Computed properties of Zr2TiS3Se3 (Cm)

The starting structure is that of ZrSe2 (P-3m1), with 1/2 of the Se replaced by S and 1/3 of the Zr replaced by Ti in one ordered arrangement.

Structure relaxed by HSE06+D3 in the program VASP. Also run on that structure: r2SCAN+rVV10+SOC (our DFT code). Relaxed separately: r2SCAN+D3(BJ) (our DFT code).

Computing times, on virtual CPUs of a shared AMD EPYC server
Method | k-points | One run
HSE06+D3 (VASP) | 4×3×4 | not given
r2SCAN+D3(BJ) (our DFT code) | 6×4×6 | 1.8 min on 1 CPU
r2SCAN+rVV10+SOC (our DFT code) | 6×4×6 | 99 s on 2 CPUs
OFR2 (VASP) | 6×4×6 | not given
HSEsol (VASP) | 4×2×4 | not given
One run is the wall time to compute the 9-atom cell from scratch, at fixed geometry with those k-points, plus any analysis of its bands, orbitals and charges, which differs between methods. Semilocal runs correct the energies, forces and stresses of HSE06+D3 (VASP) for a coarse k-mesh, and a single run's time leaves them out.

The formation energy's elemental references include the S8 molecule. HSE06+D3 (VASP): In tests on layered crystals, this functional mostly had a layer's own lattice within 1%, but put the layers 2 to 3% too far apart. The HSE06+D3 k-mesh is coarse, which can put its gap about 0.05 eV off.

data_Zr2TiS3Se3
_symmetry_space_group_name_H-M 'Cm'
_symmetry_Int_Tables_number 8
_cell_length_a 18.856
_cell_length_b 3.633
_cell_length_c 6.165
_cell_angle_alpha 90
_cell_angle_beta 90.5
_cell_angle_gamma 90
loop_
_atom_site_label
_atom_site_fract_x
_atom_site_fract_y
_atom_site_fract_z
S1 0.1181 0 0.223
S2 0.2159 0 0.7787
S3 0.7723 0 0.2317
Ti1 0.668 0 0.0031
Se1 0.5613 0 0.7467
Se2 0.888 0 0.744
Se3 0.4444 0 0.2632
Zr1 0.0036 0 0.0077
Zr2 0.3284 0 0.0018

Ti has 5 S at 2.41 to 2.46 and 1 Se at 2.55 Å.

At 0 K, rVV10 in our DFT code finds it unstable, with imaginary vibration at the zone centre (down to 85i cm⁻¹).

Property | HSE06+D3 | r2SCAN+D3(BJ) | r2SCAN+rVV10+SOC
Band gap (eV) | 0.84 | 0.40 | 0.31
Formation energy (eV/atom) | n/a | −1.606 | n/a
Volume per atom (Å³) | 23.46 | 23.10 | n/a
Harmonic-mean hole mass (m_e) | n/a | 0.27 | 0.25

In HSE06+D3 the gap is indirect; the valence edge is mainly Se p and S p.